Relaxed structures: NaF

Biaxial strain was applied to NaF in the (001) plane. Positive strain is tensile. The atoms and the rest of the lattice relaxed, so that the only stress is the imposed one.

NaF (Fm-3m), -2% biaxial strain in the (001) plane, relaxed in r2SCAN (VASP):
{"group": "I4/mmm", "cell": {"a": 3.168, "c": 4.609}, "sites": [["F", "2b", 0, 0, 0.5], ["Na", "2a", 0, 0, 0]]}

NaF (Fm-3m), -2% biaxial strain in the (001) plane, relaxed in PBE (Quantum ESPRESSO):
{"group": "I4/mmm", "cell": {"a": 3.268, "c": 4.764}, "sites": [["F", "2b", 0, 0, 0.5], ["Na", "2a", 0, 0, 0]]}

NaF (Fm-3m), -1% biaxial strain in the (001) plane, relaxed in r2SCAN (VASP):
{"group": "I4/mmm", "cell": {"a": 3.2, "c": 4.59}, "sites": [["F", "2b", 0, 0, 0.5], ["Na", "2a", 0, 0, 0]]}

NaF (Fm-3m), -1% biaxial strain in the (001) plane, relaxed in PBE (Quantum ESPRESSO):
{"group": "I4/mmm", "cell": {"a": 3.301, "c": 4.739}, "sites": [["F", "2b", 0, 0, 0.5], ["Na", "2a", 0, 0, 0]]}

NaF (Fm-3m), +1% biaxial strain in the (001) plane, relaxed in r2SCAN (VASP):
{"group": "I4/mmm", "cell": {"a": 3.265, "c": 4.555}, "sites": [["F", "2b", 0, 0, 0.5], ["Na", "2a", 0, 0, 0]]}

NaF (Fm-3m), +1% biaxial strain in the (001) plane, relaxed in PBE (Quantum ESPRESSO):
{"group": "I4/mmm", "cell": {"a": 3.368, "c": 4.694}, "sites": [["F", "2b", 0, 0, 0.5], ["Na", "2a", 0, 0, 0]]}

NaF (Fm-3m), +2% biaxial strain in the (001) plane, relaxed in r2SCAN (VASP):
{"group": "I4/mmm", "cell": {"a": 3.297, "c": 4.544}, "sites": [["F", "2b", 0, 0, 0.5], ["Na", "2a", 0, 0, 0]]}

NaF (Fm-3m), +2% biaxial strain in the (001) plane, relaxed in PBE (Quantum ESPRESSO):
{"group": "I4/mmm", "cell": {"a": 3.402, "c": 4.673}, "sites": [["F", "2b", 0, 0, 0.5], ["Na", "2a", 0, 0, 0]]}

NaF (Fm-3m), +2% biaxial strain in the (001) plane, other dimensions held, relaxed in r2SCAN (VASP):
{"group": "I4/mmm", "cell": {"a": 3.297, "c": 4.571}, "sites": [["F", "2b", 0, 0, 0.5], ["Na", "2a", 0, 0, 0]]}

NaF (Fm-3m), +2% biaxial strain in the (001) plane, other dimensions held, relaxed in PBE (Quantum ESPRESSO):
{"group": "I4/mmm", "cell": {"a": 3.402, "c": 4.716}, "sites": [["F", "2b", 0, 0, 0.5], ["Na", "2a", 0, 0, 0]]}
